Relaxed structures from a DFT study of interstitial Pt in MgO (Fm-3m)

They can include metastable forms and reference structures, such as a clean host or a free molecule. Learned potentials proposed many of the starting structures, and made any amorphous part.

A periodic cell (Mg80O80Pt, charge +3, atomic moments summing to 0.9 μB), relaxed in r2SCAN:
161
Lattice="-4.204 8.408 8.408 -8.408 8.408 -4.204 -4.204 -8.408 8.408" pbc="T T T"
Mg -8.38 6.175 -2.138
O -6.304 6.243 -2.111
O -8.422 8.384 -1.967
Mg -8.958 7.842 -0.115
O -4.201 2.094 -0.005
Mg -2.116 2.109 -0.008
Mg -8.41 4.098 -0.005
O -6.296 4.139 0
Mg -4.182 4.169 0.002
O -8.424 6.087 -0.003
Mg -6.264 6.142 0.002
O -8.279 8.542 1.677
Mg -6.327 0.02 2.109
O -4.244 0.009 2.094
Mg -2.22 0.028 2.069
O -10.527 2.085 2.103
Mg -8.41 2.08 2.109
O -6.327 2.096 2.121
Mg -4.241 2.115 2.097
O -2.148 2.105 2.093
O -8.43 4.146 2.125
Mg -10.52 4.163 2.106
Mg -6.305 4.162 2.119
O -4.218 4.197 2.106
Mg -8.385 6.165 2.094
O -10.478 6.318 2.056
O -6.32 6.254 2.112
Mg -10.627 8.435 2.078
O -10.552 10.512 2.096
Mg -8.518 10.652 2.118
Mg -10.543 12.655 2.089
Mg -10.521 2.087 4.132
O -10.462 8.413 4.133
O -8.401 10.49 4.148
Mg -2.291 -2.301 4.207
Mg -6.332 -2.094 4.218
O -4.265 -2.15 4.198
Mg -12.6 0.01 4.196
Mg -8.399 -0.003 4.216
O -6.327 0.007 4.214
Mg -4.294 -0.001 4.198
O -2.302 -0.017 4.194
Mg -6.314 2.107 4.214
O -4.255 2.12 4.205
Mg -2.251 2.153 4.198
O -10.509 4.173 4.246
Mg -8.418 4.182 4.229
O -6.336 4.204 4.224
Mg -4.232 4.234 4.204
O -2.164 4.276 4.204
O -12.585 6.304 4.183
Mg -10.503 6.326 4.179
O -8.412 6.336 4.162
Mg -6.309 6.292 4.207
O -4.23 6.327 4.201
O -6.335 8.415 4.155
O -12.594 10.502 4.194
Mg -10.523 10.512 4.192
Mg -12.59 12.602 4.19
O -10.507 12.604 4.189
O -12.598 14.741 4.227
O -10.521 0.019 4.26
O -12.586 2.094 4.253
O -8.459 2.096 4.274
Mg -8.401 8.422 4.276
Mg -6.306 -4.217 6.309
O -4.198 -4.22 6.306
Mg -8.379 -2.145 6.319
O -6.302 -2.125 6.303
Mg -4.234 -2.116 6.309
Mg -10.405 -0.143 6.29
O -8.37 -0.003 6.311
Mg -6.288 -0.016 6.308
O -4.234 -0.012 6.301
Mg -8.294 2.074 6.329
O -6.28 2.112 6.311
Mg -4.225 2.117 6.304
Mg -12.742 2.214 6.285
Mg -6.279 4.217 6.303
O -4.211 4.226 6.309
O -12.601 4.254 6.296
Mg -10.536 4.343 6.313
Mg -12.616 6.347 6.289
Mg -8.401 6.346 6.302
O -6.315 6.321 6.306
Mg -4.207 6.318 6.303
O -10.492 6.362 6.282
O -12.594 8.412 6.286
Mg -10.511 8.428 6.298
O -8.395 8.424 6.305
Mg -6.297 8.414 6.312
Mg -12.595 10.488 6.299
O -10.497 10.493 6.283
Mg -8.408 10.514 6.309
O -12.604 12.562 6.291
Mg -10.494 12.564 6.292
O -8.398 12.584 6.293
O -8.443 4.191 6.352
O -10.644 1.966 6.733
O -6.283 -4.227 8.41
Mg -4.204 -4.191 8.405
O -8.35 -2.175 8.408
Mg -6.281 -2.133 8.407
O -10.195 -0.334 8.411
Mg -8.263 -0.052 8.413
O -6.259 -0.019 8.407
Mg -4.2 -0.007 8.397
Pt -11.565 1.047 8.408
O -8.211 2.117 8.418
Mg -6.219 2.102 8.414
O -12.931 2.435 8.405
O -6.248 4.25 8.413
Mg -12.658 4.367 8.406
O -10.499 4.422 8.411
Mg -8.222 4.401 8.405
O -12.625 6.369 8.407
Mg -10.511 6.411 8.412
O -8.367 6.377 8.413
Mg -6.259 6.356 8.415
Mg -12.619 8.423 8.409
O -10.512 8.434 8.404
Mg -8.417 8.438 8.401
O -6.277 8.425 8.431
Mg -14.709 10.478 8.415
O -12.614 10.483 8.412
Mg -10.507 10.494 8.407
Mg -9.962 2.668 8.522
O -10.501 2.124 10.373
Mg -6.335 -4.173 10.517
Mg -8.382 -2.134 10.503
O -6.295 -2.096 10.505
Mg -10.384 -0.115 10.531
O -8.365 -0.004 10.519
Mg -6.273 -0.014 10.515
Mg -8.293 2.073 10.542
O -6.27 2.092 10.518
O -8.422 4.195 10.464
Mg -6.28 4.173 10.508
O -12.618 4.266 10.519
Mg -10.542 4.334 10.546
O -14.727 6.333 10.522
Mg -8.437 6.336 10.512
Mg -12.632 6.353 10.524
O -10.522 6.354 10.524
Mg -14.718 8.404 10.507
O -12.629 8.423 10.532
O -6.295 6.314 10.555
Mg -6.332 -2.068 12.61
Mg -8.398 -0.008 12.62
O -6.312 0.007 12.616
Mg -10.526 2.092 12.62
O -8.44 2.084 12.588
O -6.35 4.131 12.607
Mg -12.625 4.222 12.62
O -10.527 4.176 12.589
Mg -8.458 4.153 12.605
Mg -14.705 6.287 12.604
O -12.618 6.313 12.627
O -8.415 0.009 14.72
O -10.506 2.092 14.707
Mg -8.42 2.095 14.707

A periodic cell (Mg39O39Pt, charge +3, atomic moments summing to 0.9 μB), relaxed in r2SCAN:
79
Lattice="-6.306 4.204 6.306 -6.306 -6.306 4.204 6.306 4.204 6.306" pbc="T T T"
O -2.156 -2.174 2.141
O -0.292 -0.296 2.143
Mg -2.244 -0.053 2.145
Pt 1.057 1.029 2.143
Mg -4.074 -4.199 4.162
Mg -2.102 -2.121 4.241
Mg -4.208 -0.021 4.23
O -2.138 -0.001 4.249
O -4.228 2.082 4.225
O -4.204 -2.133 4.25
Mg -0.129 -0.043 4.319
Mg -2.206 2.075 4.323
O -0.096 2.172 4.29
Mg 2.147 2.208 4.324
O -6.147 -4.392 4.677
O -3.907 -3.95 6.344
O -2.044 -2.072 6.343
O -6.324 -1.963 6.34
Mg -4.166 -2 6.333
Mg -6.316 0.02 6.336
O -4.184 -0.015 6.339
O 0.017 0.009 6.318
Mg -4.225 1.982 6.271
O -6.307 2.055 6.334
Mg -0.004 2.103 6.345
O 2.081 2.076 6.331
O -4.102 4.097 6.286
O 0.029 4.185 6.346
O 4.197 4.178 6.345
Mg -2.101 -0.023 6.353
O -2.107 2.082 6.41
Mg 2.091 4.194 6.353
Mg -6.841 -3.707 6.605
Mg -3.664 3.664 8.169
O -8.401 -2.119 8.374
O -4.196 -2.097 8.444
Mg -2.078 -2.123 8.431
Mg -4.195 -0.063 8.447
Mg 0.038 -0.072 8.355
Mg -8.409 -0.016 8.428
O -6.325 -0.023 8.445
O -4.182 1.921 8.439
Mg -6.341 1.961 8.446
O -1.919 4.164 8.439
Mg 0.06 4.181 8.441
O 2.071 4.16 8.441
Mg -6.282 -2.022 8.503
O -2.017 -0.067 8.509
Mg -1.932 1.917 8.491
O 0.053 1.994 8.501
Mg 2.102 2.07 8.461
O -4.353 4.346 10.123
Mg -8.296 -2.112 10.454
O -8.367 -0.037 10.535
O -4.227 -0.035 10.54
Mg -4.244 2.009 10.507
O -6.303 2.095 10.532
O -2.097 2.081 10.546
Mg -2.006 4.233 10.505
O 0.031 4.204 10.545
O -2.09 6.294 10.545
Mg 0.015 6.281 10.529
Mg -2.194 -0.069 10.583
Mg -6.293 -0.018 10.553
Mg 0.047 2.162 10.58
Mg -8.261 0.011 12.64
O -6.271 0.008 12.647
Mg -4.261 -0.01 12.641
O -2.282 -0.002 12.649
Mg -6.3 2.096 12.631
O -4.252 2.174 12.585
Mg -2.268 2.247 12.601
O -2.186 4.234 12.579
Mg -0.039 8.264 12.565
Mg -4.24 4.237 12.734
Mg -2.117 6.29 12.665
Mg -4.197 2.063 14.739
O -6.28 2.09 14.76
O -4.222 4.159 14.773

A periodic cell (Mg39O39Pt, charge +3, atomic moments summing to 0.9 μB), relaxed in r2SCAN:
79
Lattice="-6.306 4.204 6.306 -6.306 -6.306 4.204 6.306 4.204 6.306" pbc="T T T"
O -2.085 -2.135 2.104
Mg -2.139 -0.043 2.152
O 0.027 -0.022 2.156
Mg -3.94 -3.932 3.899
O -4.177 -2.076 4.185
Mg -2.038 -2.073 4.211
Mg -4.195 -0.036 4.209
O -2.08 -0.017 4.211
O -4.233 2.056 4.233
Mg 2.121 2.068 4.243
Mg 0.011 -0.028 4.274
Mg -2.172 2.051 4.287
O -0.014 2.075 4.267
Mg -5.177 -5.209 5.326
O -6.321 -2.122 6.327
Mg -4.188 -2.125 6.309
O -2.093 -2.148 6.281
Mg -6.284 -0.116 6.322
O -4.19 -0.071 6.318
Mg -2.093 -0.052 6.315
O -0.002 -0.043 6.311
Mg -4.189 1.964 6.328
O -2.121 2.067 6.338
Mg 0.001 2.057 6.322
O 2.105 2.067 6.302
O -4.306 4.093 6.263
Mg -2.029 4.146 6.31
O 4.175 4.122 6.283
O 0.006 4.156 6.324
Mg 2.054 4.161 6.3
O -4.12 -4.202 6.368
O -6.311 1.888 6.356
Mg -6.605 -3.989 6.599
Mg -2.152 -2.158 8.327
Mg 2.102 2.133 8.34
O -8.415 -2.16 8.421
O -4.202 -2.153 8.415
Mg -8.34 -0.061 8.359
O -6.292 -0.063 8.426
Mg -4.191 -0.074 8.422
O -2.071 -0.08 8.43
Mg 0.01 -0.019 8.361
O -4.19 1.989 8.433
Mg -2.035 1.986 8.41
O 0.021 2.052 8.414
O -2.071 4.138 8.411
Mg 0.017 4.153 8.406
O 2.114 4.168 8.394
Mg -6.288 -2.105 8.48
Mg -6.299 1.993 8.455
Mg -3.947 3.856 8.719
O -8.379 -0.054 10.49
Mg -6.292 -0.055 10.523
O -4.192 -0.073 10.519
Mg -2.13 -0.015 10.506
O 0.036 0.04 10.528
O -6.286 2.066 10.505
O -2.101 2.057 10.509
Mg 0.008 2.113 10.504
O 0.016 4.15 10.514
Mg 0.009 6.193 10.456
O -2.067 6.26 10.532
Mg -4.206 1.978 10.578
O -4.182 4.148 10.58
Mg -2.036 4.161 10.573
Pt -0.144 8.171 12.439
O -6.304 -0.052 12.605
Mg -4.222 -0.066 12.62
Mg -8.368 -0.043 12.615
O -2.159 -0.042 12.618
O -4.219 2.042 12.615
Mg -6.308 2.052 12.554
Mg -2.169 2.104 12.604
O -2.097 4.141 12.622
Mg -4.217 4.157 12.616
Mg -2.149 6.179 12.623
O -6.315 2.068 14.59
Mg -4.183 2.037 14.65
O -4.188 4.157 14.658

A periodic cell (Mg39O39Pt, charge +4), relaxed in HSE06:
79
Lattice="-6.306 4.204 6.306 -6.306 -6.306 4.204 6.306 4.204 6.306" pbc="T T T"
O -2.043 -2.112 2.108
Mg -2.037 0.031 2.077
O 0.013 0.042 2.099
Mg -2.066 2.095 4.133
Mg -4.278 -4.171 4.184
O -4.183 -2.066 4.178
Mg -2.113 -1.996 4.178
O -2.043 0.037 4.19
Mg -4.09 0.065 4.249
Mg 0.026 0.096 4.188
O -4.185 2.144 4.183
O 0.006 2.166 4.224
Mg 2.058 2.136 4.26
Mg -2.358 3.993 6.012
Mg -6.307 0.049 6.226
Mg -6.308 -4.166 6.292
O -4.263 -4.131 6.284
O -6.304 -2.032 6.293
Mg -4.277 -1.976 6.279
O -2.092 -1.972 6.28
O 0.03 0.03 6.283
O -4.207 0.051 6.288
Mg -2.066 0.056 6.296
O -6.304 2.128 6.285
Mg -4.244 2.1 6.306
O -2.08 2.112 6.278
Mg 0.019 2.057 6.306
O 2.111 2.148 6.317
O -8.382 -2.064 8.345
Mg -6.283 -2.103 8.335
Mg -8.408 0.017 8.321
Mg -4.124 0.045 8.333
Mg -6.286 2.194 8.33
O -4.194 -2.055 8.404
O -6.268 0.036 8.429
O -2.078 0.049 8.406
Mg 0.025 0.024 8.394
Mg 2.229 2.033 8.386
O -4.223 2.11 8.395
Mg -2.107 2.097 8.409
O 0.047 2.077 8.386
Mg -4.253 4.229 8.405
O 2.248 4.242 8.394
Mg -2.069 -1.986 8.458
O -2.257 4.107 8.479
Mg 0.441 3.897 8.655
Pt -6.181 0.132 10.412
O -10.543 -2.063 10.474
Mg -4.097 -2.105 10.493
O -2.071 -2.051 10.498
Mg 0.006 -2.061 10.488
Mg -2.019 0.049 10.502
O 0.013 0.029 10.493
O -4.202 0.06 10.464
O -6.264 2.109 10.464
O -2.075 2.127 10.502
Mg -0.005 2.077 10.544
Mg -4.119 2.213 10.482
Mg -2.107 4.237 10.513
O -4.214 4.263 10.51
O 0.036 4.259 10.48
O -2.082 6.366 10.501
Mg 0.024 6.362 10.549
O -6.266 -1.949 10.556
O -8.267 0.021 10.554
Mg -7.449 -1.156 11.821
O -6.222 0.09 12.487
O -2.069 0.042 12.58
Mg -4.096 0.057 12.632
O -4.196 2.132 12.568
Mg -2.088 2.143 12.577
Mg -6.278 2.215 12.622
Mg -4.18 4.232 12.587
O -2.072 4.249 12.585
Mg -2.077 6.343 12.597
Mg -8.738 0.413 12.86
Mg -4.246 2.139 14.632
O -6.303 2.127 14.675
O -4.156 4.209 14.716

A periodic cell (Mg39O39Pt, charge +3, net moment 1 μB), relaxed in HSE06:
79
Lattice="-6.306 4.204 6.306 -6.306 -6.306 4.204 6.306 4.204 6.306" pbc="T T T"
Mg -2.204 0.025 2.044
O -2.106 -2.077 2.119
O -0.008 0.002 2.236
Mg -4.233 -4.246 4.119
Mg -0.554 -0.527 4.078
Mg -2.279 -2.265 4.224
O -4.253 -2.18 4.242
Mg -4.267 0.009 4.186
O -2.306 -0.021 4.191
Pt 1.061 1.067 4.191
O -4.224 2.134 4.195
Mg -2.23 2.152 4.188
O -0.311 2.416 4.188
Mg 2.681 2.66 4.304
O 0.152 0.161 5.847
O 2.134 2.129 6.145
Mg -6.426 -4.104 6.276
O -6.294 -2.067 6.293
O -2.09 -2.087 6.293
Mg -4.245 -1.993 6.317
Mg -6.288 0.019 6.294
O -4.225 0.038 6.295
Mg -2.201 0.07 6.271
Mg -4.205 2.121 6.298
O -2.133 2.124 6.303
O -6.265 2.151 6.326
Mg -0.094 2.24 6.308
O -4.331 -4.337 6.739
O -1.998 0.062 8.335
O 0.041 2.102 8.35
O -8.466 -2.028 8.397
Mg -6.34 -1.971 8.386
O -4.153 -1.898 8.39
Mg -1.9 -1.909 8.362
Mg -8.401 0.012 8.393
O -6.317 0.023 8.398
Mg -4.185 0.069 8.394
Mg -6.267 2.023 8.379
O -4.188 2.086 8.396
Mg -2.064 2.115 8.407
Mg 2.096 2.118 8.389
Mg -4.085 4.095 8.379
O -2.047 4.212 8.385
Mg 0.026 4.215 8.389
O 2.085 4.184 8.361
Mg 0.054 0.071 8.467
Mg -12.581 -2.089 10.503
O -10.525 -2.073 10.541
Mg -8.42 -2.086 10.484
O -6.297 -2.057 10.495
O -2.073 -2.097 10.467
Mg -4.218 -1.994 10.512
Mg -6.301 -0.04 10.497
O -4.169 0.007 10.493
Mg -2.084 0.017 10.498
O 0.032 -0.021 10.541
O -6.334 1.928 10.5
Mg -4.146 2.001 10.505
O -2.02 2.057 10.495
Mg 0.012 2.107 10.513
O -3.869 3.92 10.499
Mg -1.95 4.183 10.499
O 0.044 4.201 10.492
Mg 0.087 6.327 10.501
O -1.875 6.356 10.496
O -8.488 -0.032 10.556
Mg -8.284 -0.039 12.62
O -6.261 -0.008 12.596
Mg -4.198 0.01 12.597
O -2.138 -0.01 12.585
Mg -6.242 2.022 12.574
O -4.193 2.096 12.598
Mg -2.09 2.117 12.599
Mg -4.06 4.134 12.616
O -2.042 4.243 12.612
Mg -1.977 6.31 12.643
O -6.233 2.21 14.649
Mg -4.192 2.126 14.684
O -4.211 4.254 14.657

A periodic cell (Mg39O39Pt, charge +2), relaxed in HSE06:
79
Lattice="-6.306 4.204 6.306 -6.306 -6.306 4.204 6.306 4.204 6.306" pbc="T T T"
O -2.105 -2.142 2.091
Mg -2.047 -0.122 2.084
O 0.031 -0.011 2.088
Mg -4.22 -4.252 4.206
O -4.243 -2.276 4.198
Mg -2.064 -2.214 4.209
O -1.782 -0.307 4.199
Mg 0.125 -0.039 4.202
Pt -3.151 1.049 4.196
O 0.187 2.133 4.205
Mg 2.16 2.107 4.203
Mg -1.574 2.612 4.46
O -4.063 0.148 5.871
Mg -6.237 -4.258 6.345
O -4.189 -4.219 6.304
Mg -4.161 -2.167 6.262
O -6.309 -2.105 6.303
O -2.107 -2.118 6.305
Mg -6.387 0.045 6.262
Mg -1.984 -0.041 6.316
O 0.043 0.014 6.319
O -6.342 2.103 6.312
O 2.125 2.092 6.296
Mg -4.263 2.215 6.316
Mg 2.099 4.185 6.316
O 4.176 4.208 6.337
Mg 6.281 4.196 6.298
Mg 0.1 2.091 6.387
O -1.986 2.207 6.359
O -8.552 -4.354 6.724
O -4.157 -2.017 8.349
O -6.221 0.041 8.339
Mg 2.117 2.004 8.35
Mg -0.106 4.206 8.324
Mg -2.11 -2.089 8.389
O -8.376 -1.936 8.407
Mg -6.142 -1.945 8.364
Mg -8.4 0.04 8.4
O -2.127 0.021 8.373
Mg -0.016 -0.008 8.411
Mg -6.286 2.1 8.409
O -4.184 2.088 8.372
Mg -2.108 2.113 8.393
O 1.978 4.091 8.351
Mg -4.197 4.201 8.405
O -2.132 4.206 8.412
Mg -4.166 0.051 8.471
O -0.009 2.084 8.467
Mg 1.57 3.688 10.256
O -6.306 -2.094 10.444
Mg -2.147 -0.06 10.445
O -10.514 -2.07 10.514
O -8.393 -0.005 10.506
Mg -6.299 -0.001 10.501
O -4.187 -0.03 10.539
Mg -0.17 1.937 10.547
O -6.239 2.035 10.501
Mg -4.203 2.082 10.523
O -4.179 4.179 10.499
Mg -2.167 4.191 10.505
O -0.193 4.165 10.502
O -2.134 6.324 10.515
Mg -0.132 6.337 10.505
O 1.777 6.605 10.504
Mg -8.431 -2.01 10.565
O -0.091 -0.049 10.573
O -2.156 2.009 10.562
Mg -8.421 0.002 12.619
O -6.358 -0.021 12.592
Mg -4.332 0.035 12.593
Mg -6.311 2.099 12.608
O -4.208 2.111 12.606
Mg -2.153 2.156 12.649
Mg -4.199 4.194 12.6
O -2.126 4.21 12.607
Mg -2.116 6.3 12.608
O -6.38 2.16 14.716
Mg -4.248 2.207 14.702
O -4.227 4.202 14.711

A periodic cell (Mg39O39Pt, charge +1, net moment 1 μB), relaxed in HSE06:
79
Lattice="-6.306 4.204 6.306 -6.306 -6.306 4.204 6.306 4.204 6.306" pbc="T T T"
Mg -2.024 -0.111 2.014
O -2.099 -2.138 2.071
O 0.036 -0.012 2.061
Pt -3.047 1.161 3.954
Mg -4.233 -4.237 4.195
O -4.238 -2.24 4.197
Mg -2.065 -2.203 4.191
Mg -4.641 -0.422 4.195
O -1.772 -0.302 4.159
Mg 0.123 -0.027 4.186
O 0.174 2.127 4.196
Mg 2.152 2.104 4.193
Mg -1.545 2.644 4.588
O -4.226 -0.015 6.21
Mg -6.291 -4.238 6.305
O -4.199 -4.218 6.293
Mg -4.178 -2.155 6.299
O -6.308 -2.107 6.29
O -2.108 -2.116 6.293
Mg -6.367 0.028 6.299
Mg -2.056 -0.025 6.272
O 0.028 0.013 6.304
O -6.337 2.102 6.293
Mg -4.244 2.145 6.269
O 2.128 2.086 6.299
Mg 2.099 4.184 6.297
O 4.187 4.183 6.294
Mg 0.115 2.066 6.413
O -2.022 2.177 6.397
Mg -6.144 -1.947 8.346
O -4.163 -2.067 8.38
Mg -2.11 -2.08 8.388
O -8.381 -1.943 8.399
Mg -8.406 0.037 8.386
O -6.269 0.035 8.37
Mg -4.172 0.037 8.372
O -2.12 0.012 8.373
Mg -0.027 -0.01 8.399
Mg -6.282 2.1 8.397
O -4.194 2.101 8.363
Mg -2.114 2.101 8.41
O -0.008 2.081 8.446
Mg 2.113 2.05 8.385
O 1.989 4.107 8.361
Mg -4.205 4.199 8.389
O -2.123 4.216 8.413
Mg -0.064 4.196 8.365
O -6.334 -2.127 10.436
O -10.507 -2.083 10.499
O -8.41 0.001 10.501
Mg -6.308 -0.006 10.476
O -4.215 -0.031 10.487
Mg -2.143 -0.048 10.484
O -0.044 -0.04 10.511
O -6.241 2.038 10.492
Mg -0.137 1.964 10.511
Mg -4.201 2.082 10.484
O -2.144 2.055 10.507
O -4.178 4.188 10.488
Mg -2.149 4.185 10.499
O -0.154 4.167 10.499
O -2.13 6.313 10.498
Mg -0.123 6.336 10.484
O 1.778 6.619 10.466
Mg -8.447 -1.997 10.597
Mg -4.328 0.057 12.52
Mg -8.423 0.01 12.61
O -6.359 -0.018 12.566
O -2.107 -0.014 12.591
Mg -6.317 2.11 12.593
O -4.209 2.12 12.576
Mg -2.131 2.105 12.612
Mg -4.193 4.192 12.593
O -2.119 4.199 12.595
Mg -2.111 6.289 12.589
O -6.377 2.157 14.693
Mg -4.235 2.209 14.684
O -4.22 4.215 14.699
Mg -6.312 2.092 16.778

A periodic cell (Mg39O39Pt), relaxed in HSE06:
79
Lattice="-6.306 4.204 6.306 -6.306 -6.306 4.204 6.306 4.204 6.306" pbc="T T T"
Mg -2.052 -0.041 2.019
O -2.103 -2.129 2.068
O 0.039 -0.005 2.05
Pt -3.147 1.061 3.992
O -1.771 -0.314 4.148
Mg -4.226 -4.24 4.19
O -4.237 -2.247 4.213
Mg -2.074 -2.197 4.189
Mg 0.112 -0.022 4.181
O 0.15 2.136 4.191
Mg 2.142 2.09 4.201
Mg -4.672 -0.461 4.478
Mg -1.629 2.565 4.496
Mg -2.092 0 6.242
Mg -4.218 2.109 6.238
Mg -6.305 -4.228 6.273
O -4.199 -4.227 6.299
O -6.299 -2.097 6.282
O -2.114 -2.12 6.299
O 0.025 0.017 6.296
O -6.337 2.095 6.296
O 2.124 2.073 6.287
Mg -4.182 -2.193 6.367
O -4.317 -0.104 6.399
Mg -6.403 0.027 6.367
Mg 0.097 2.092 6.391
O -1.986 2.21 6.402
O 2.011 4.118 8.267
O -4.171 -2.103 8.414
Mg -2.104 -2.075 8.387
O -8.373 -1.961 8.393
Mg -6.177 -1.97 8.372
Mg -8.419 0.035 8.398
O -6.311 0.034 8.412
Mg -4.188 0.03 8.398
O -2.116 0.02 8.365
Mg -0.019 -0.002 8.377
Mg -6.293 2.113 8.401
O -4.196 2.109 8.358
Mg -2.107 2.118 8.394
O 0.005 2.087 8.438
Mg 2.114 2.095 8.399
Mg -4.201 4.197 8.376
O -2.109 4.23 8.411
Mg -0.009 4.204 8.384
O -6.32 -2.103 10.446
O -10.496 -2.087 10.49
Mg -4.2 -2.118 10.483
O -2.101 -2.12 10.477
O -8.414 -0.001 10.505
Mg -6.298 -0.004 10.491
O -4.205 -0.014 10.47
Mg -2.12 -0.03 10.463
O -0.006 -0.039 10.467
O -6.236 2.042 10.494
Mg -0.135 1.962 10.486
Mg -4.196 2.087 10.477
O -2.138 2.094 10.463
O -4.182 4.193 10.482
Mg -2.145 4.19 10.492
O -0.152 4.168 10.513
O -2.127 6.311 10.495
Mg -0.113 6.328 10.479
O 1.769 6.625 10.45
Mg -8.417 -2.017 10.581
Mg -4.253 0.037 12.526
O -2.022 0.07 12.453
Mg -8.413 0.002 12.606
O -6.345 -0.011 12.567
Mg -6.309 2.107 12.589
O -4.201 2.129 12.565
Mg -2.118 2.094 12.579
Mg -4.195 4.198 12.594
O -2.125 4.202 12.598
Mg -2.116 6.303 12.596
O -6.374 2.163 14.682
Mg -4.227 2.202 14.676
O -4.21 4.219 14.694
Mg -6.303 2.09 16.77

A periodic cell (Mg39O39Pt, charge +5, net moment 1 μB), relaxed in HSE06:
79
Lattice="-6.306 4.204 6.306 -6.306 -6.306 4.204 6.306 4.204 6.306" pbc="T T T"
Mg -1.973 -0.121 1.997
O -2.099 -2.107 2.089
O 0.032 -0.008 2.075
Mg -4.204 -4.271 4.174
O -4.236 -2.308 4.188
Mg -2.061 -2.228 4.184
Mg -4.822 -0.588 4.171
O -1.81 -0.263 4.182
Mg 0.156 -0.024 4.187
Pt -3.151 1.047 4.175
O 0.242 2.127 4.173
Mg 2.192 2.092 4.165
Mg -1.48 2.692 4.18
O -4.052 0.162 5.797
O -2.26 1.959 5.799
Mg -6.149 -4.271 6.283
O -4.153 -4.249 6.269
Mg -4.14 -2.24 6.262
O -6.305 -2.101 6.277
O -2.096 -2.105 6.264
O 0.03 0.045 6.288
Mg -6.46 0.069 6.272
O -6.336 2.113 6.275
Mg 0.162 2.095 6.304
O 2.144 2.173 6.344
Mg -1.968 -0.099 6.35
Mg -4.33 2.225 6.354
O -8.559 -4.363 6.758
O -4.134 -1.996 8.305
Mg -6.102 -1.891 8.331
O -6.211 0.065 8.319
O -2.114 0.061 8.335
O -4.165 2.087 8.347
O -2.141 4.136 8.313
Mg -2.088 -2.101 8.356
O -8.374 -1.895 8.367
Mg 0.006 -0.002 8.383
Mg -8.405 0.069 8.381
Mg 2.138 1.984 8.398
Mg -6.286 2.105 8.411
O -0.005 2.142 8.409
Mg -4.183 4.194 8.379
Mg -0.159 4.213 8.353
Mg -4.163 0.068 8.466
Mg -2.122 2.109 8.498
O 2.261 4.349 8.857
Mg -4.18 -2.107 10.364
Mg -0.017 -2.102 10.45
Mg -2.14 -0.065 10.395
O -10.509 -2.095 10.465
O -6.298 -2.14 10.452
O -2.138 -2.084 10.515
Mg -8.441 -1.982 10.463
O -4.189 -0.059 10.525
O -0.092 -0.062 10.542
O -8.378 -0.006 10.477
Mg -6.309 0.004 10.478
Mg -0.201 1.893 10.53
O -6.248 2.06 10.491
Mg -4.215 2.103 10.505
O -4.168 4.184 10.49
Mg -2.188 4.216 10.492
O -0.239 4.182 10.484
O -2.134 6.329 10.473
Mg -0.153 6.332 10.47
O 1.814 6.57 10.475
O -2.169 1.998 10.556
Mg -4.335 0.102 12.51
Mg -8.409 -0.012 12.569
O -6.334 -0.042 12.574
Mg -6.304 2.103 12.583
O -4.206 2.107 12.598
Mg -2.162 2.243 12.599
Mg -4.2 4.218 12.598
O -2.15 4.252 12.592
Mg -2.12 6.318 12.584
O -6.361 2.146 14.676
Mg -4.242 2.231 14.677
O -4.231 4.212 14.69

A periodic cell (Mg39O39Pt, charge +5, net moment 1 μB), relaxed in DD-RSH-CAM:
79
Lattice="-6.306 4.204 6.306 -6.306 -6.306 4.204 6.306 4.204 6.306" pbc="T T T"
Mg -1.994 -0.11 1.93
O -2.104 -2.096 2.101
O 0.01 -0.007 2.094
Mg -4.212 -4.269 4.173
O -4.242 -2.306 4.187
Mg -2.055 -2.261 4.178
Mg -4.834 -0.584 4.169
O -1.777 -0.294 4.18
Mg 0.193 -0.026 4.189
Pt -3.11 1.014 4.176
O 0.238 2.125 4.169
Mg 2.186 2.091 4.155
Mg -1.482 2.703 4.178
O -4.034 0.154 5.771
O -2.248 1.937 5.772
O -2.1 -2.079 6.246
Mg -6.148 -4.273 6.287
O -4.153 -4.246 6.268
Mg -4.144 -2.237 6.254
O -6.31 -2.097 6.278
O 0.015 0.05 6.279
Mg -6.471 0.081 6.274
O -6.349 2.119 6.281
Mg 0.167 2.102 6.298
Mg -4.336 2.226 6.309
O 2.144 2.173 6.343
Mg -1.986 -0.074 6.416
O -8.548 -4.384 6.781
O -4.135 -1.989 8.3
Mg -6.102 -1.881 8.321
O -6.21 0.067 8.322
O -4.162 2.086 8.334
O -2.143 4.137 8.311
Mg -2.087 -2.107 8.352
O -8.368 -1.889 8.366
Mg 0.011 -0.003 8.385
Mg -8.405 0.066 8.382
O -2.119 0.066 8.359
Mg 2.135 1.981 8.403
Mg -6.281 2.105 8.405
O -0.01 2.139 8.407
Mg -4.178 4.186 8.366
Mg -0.173 4.212 8.352
Mg -4.172 0.078 8.487
Mg -2.129 2.117 8.518
O 2.286 4.338 8.883
Mg -4.191 -2.103 10.345
Mg -0.019 -2.102 10.444
Mg -2.146 -0.06 10.39
O -10.517 -2.086 10.47
O -6.299 -2.137 10.451
O -2.148 -2.081 10.489
Mg -8.448 -1.973 10.459
O -4.188 -0.06 10.541
O -0.1 -0.063 10.546
O -8.381 -0.01 10.478
Mg -6.302 0.002 10.494
Mg -0.206 1.889 10.54
O -6.239 2.054 10.489
Mg -4.212 2.099 10.525
O -4.156 4.186 10.487
Mg -2.182 4.228 10.495
O -0.243 4.179 10.488
O -2.135 6.333 10.467
Mg -0.13 6.335 10.469
O 1.849 6.534 10.476
O -2.17 2 10.56
Mg -8.407 -0.014 12.572
O -6.344 -0.042 12.572
Mg -4.339 0.107 12.557
Mg -6.307 2.108 12.58
O -4.209 2.121 12.596
Mg -2.17 2.257 12.602
Mg -4.201 4.213 12.604
O -2.154 4.259 12.596
Mg -2.121 6.319 12.577
O -6.361 2.147 14.672
Mg -4.246 2.207 14.675
O -4.233 4.209 14.69
